Relaxed structures: SnGe15

One point defect at a time was put into SnGe15: Ge vacancy (site 1 of 15); Ge vacancy (site 6 of 15). The perfect cell has 48 atoms. Its lattice was held, and the atoms relaxed.

SnGe15 (P3m1), relaxed in r2SCAN:
{"group": "P3m1", "cell": {"a": 4.039, "c": 26.7}, "sites": [["Ge", "1a", 0, 0, 0.1454], ["Ge", "1a", 0, 0, 0.238], ["Ge", "1a", 0, 0, 0.3917], ["Ge", "1a", 0, 0, 0.4843], ["Ge", "1a", 0, 0, 0.6379], ["Ge", "1a", 0, 0, 0.7305], ["Ge", "1a", 0, 0, 0.8843], ["Ge", "1b", "1/3", "2/3", 0.0229], ["Ge", "1b", "1/3", "2/3", 0.1148], ["Ge", "1b", "1/3", "2/3", 0.2686], ["Ge", "1b", "1/3", "2/3", 0.3612], ["Ge", "1b", "1/3", "2/3", 0.5147], ["Ge", "1b", "1/3", "2/3", 0.6074], ["Ge", "1b", "1/3", "2/3", 0.7611], ["Ge", "1b", "1/3", "2/3", 0.8538], ["Sn", "1a", 0, 0, 0.9835]]}

A neutral Ge vacancy (site 1 of 15) in SnGe15 (P3m1), 48-atom cell, relaxed in r2SCAN:
{"group": "P31m", "cell": {"a": 6.995, "c": 26.7}, "sites": [["Ge", "1a", 0, 0, 0.0225], ["Ge", "1a", 0, 0, 0.1138], ["Ge", "1a", 0, 0, 0.2676], ["Ge", "1a", 0, 0, 0.3611], ["Ge", "1a", 0, 0, 0.5165], ["Ge", "1a", 0, 0, 0.6092], ["Ge", "1a", 0, 0, 0.7731], ["Ge", "2b", "1/3", "2/3", 0.0179], ["Ge", "2b", "1/3", "2/3", 0.1108], ["Ge", "2b", "1/3", "2/3", 0.268], ["Ge", "2b", "1/3", "2/3", 0.3612], ["Ge", "2b", "1/3", "2/3", 0.5176], ["Ge", "2b", "1/3", "2/3", 0.611], ["Ge", "2b", "1/3", "2/3", 0.7645], ["Ge", "2b", "1/3", "2/3", 0.8571], ["Ge", "3c", 0, 0.29, 0.8766], ["Ge", "3c", 0, 0.3289, 0.7353], ["Ge", "3c", 0, 0.3301, 0.6419], ["Ge", "3c", 0, 0.3336, 0.3925], ["Ge", "3c", 0, 0.3339, 0.4857], ["Ge", "3c", 0, 0.3343, 0.2365], ["Ge", "3c", 0, 0.3352, 0.1432], ["Sn", "3c", 0, 0.3263, 0.9771]]}

A neutral Ge vacancy (site 1 of 15) in SnGe15 (P3m1), 48-atom cell, relaxed in PBEsol:
{"group": "P31m", "cell": {"a": 6.996, "c": 26.649}, "sites": [["Ge", "1a", 0, 0, 0.0229], ["Ge", "1a", 0, 0, 0.1142], ["Ge", "1a", 0, 0, 0.2679], ["Ge", "1a", 0, 0, 0.3615], ["Ge", "1a", 0, 0, 0.5164], ["Ge", "1a", 0, 0, 0.6093], ["Ge", "1a", 0, 0, 0.7778], ["Ge", "2b", "1/3", "2/3", 0.0182], ["Ge", "2b", "1/3", "2/3", 0.111], ["Ge", "2b", "1/3", "2/3", 0.2684], ["Ge", "2b", "1/3", "2/3", 0.3617], ["Ge", "2b", "1/3", "2/3", 0.5176], ["Ge", "2b", "1/3", "2/3", 0.6112], ["Ge", "2b", "1/3", "2/3", 0.7642], ["Ge", "2b", "1/3", "2/3", 0.8572], ["Ge", "3c", 0, 0.2757, 0.8738], ["Ge", "3c", 0, 0.3248, 0.7355], ["Ge", "3c", 0, 0.3303, 0.642], ["Ge", "3c", 0, 0.3335, 0.3926], ["Ge", "3c", 0, 0.334, 0.486], ["Ge", "3c", 0, 0.3342, 0.2371], ["Ge", "3c", 0, 0.3356, 0.1437], ["Sn", "3c", 0, 0.326, 0.975]]}

A neutral Ge vacancy (site 6 of 15) in SnGe15 (P3m1), 48-atom cell, spin-polarized, relaxed in r2SCAN:
{"group": "P31m", "cell": {"a": 6.995, "c": 26.7}, "sites": [["Ge", "1a", 0, 0, 0.1451], ["Ge", "1a", 0, 0, 0.2386], ["Ge", "1a", 0, 0, 0.3926], ["Ge", "1a", 0, 0, 0.4847], ["Ge", "1a", 0, 0, 0.7197], ["Ge", "1a", 0, 0, 0.8829], ["Ge", "2b", "1/3", "2/3", 0.1451], ["Ge", "2b", "1/3", "2/3", 0.2382], ["Ge", "2b", "1/3", "2/3", 0.3954], ["Ge", "2b", "1/3", "2/3", 0.4892], ["Ge", "2b", "1/3", "2/3", 0.6358], ["Ge", "2b", "1/3", "2/3", 0.7281], ["Ge", "2b", "1/3", "2/3", 0.8811], ["Ge", "3c", 0, 0.6651, 0.3629], ["Ge", "3c", 0, 0.6656, 0.0215], ["Ge", "3c", 0, 0.6658, 0.2697], ["Ge", "3c", 0, 0.6663, 0.1139], ["Ge", "3c", 0, 0.6698, 0.8506], ["Ge", "3c", 0, 0.6712, 0.7571], ["Ge", "3c", 0, 0.6731, 0.52], ["Ge", "3c", 0, 0.7075, 0.6138], ["Sn", "1a", 0, 0, 0.9823], ["Sn", "2b", "1/3", "2/3", 0.9811]]}

A neutral Ge vacancy (site 6 of 15) in SnGe15 (P3m1), 48-atom cell, spin-polarized, relaxed in PBEsol:
{"group": "P31m", "cell": {"a": 6.996, "c": 26.649}, "sites": [["Ge", "1a", 0, 0, 0.1454], ["Ge", "1a", 0, 0, 0.2393], ["Ge", "1a", 0, 0, 0.3933], ["Ge", "1a", 0, 0, 0.4856], ["Ge", "1a", 0, 0, 0.7108], ["Ge", "1a", 0, 0, 0.8824], ["Ge", "2b", "1/3", "2/3", 0.1454], ["Ge", "2b", "1/3", "2/3", 0.2388], ["Ge", "2b", "1/3", "2/3", 0.397], ["Ge", "2b", "1/3", "2/3", 0.4912], ["Ge", "2b", "1/3", "2/3", 0.6352], ["Ge", "2b", "1/3", "2/3", 0.7279], ["Ge", "2b", "1/3", "2/3", 0.8792], ["Ge", "3c", 0, 0.6643, 0.364], ["Ge", "3c", 0, 0.6646, 0.0213], ["Ge", "3c", 0, 0.6655, 0.2705], ["Ge", "3c", 0, 0.6662, 0.114], ["Ge", "3c", 0, 0.6714, 0.8489], ["Ge", "3c", 0, 0.6745, 0.5218], ["Ge", "3c", 0, 0.6772, 0.7551], ["Ge", "3c", 0, 0.7155, 0.6162], ["Sn", "1a", 0, 0, 0.9817], ["Sn", "2b", "1/3", "2/3", 0.9795]]}
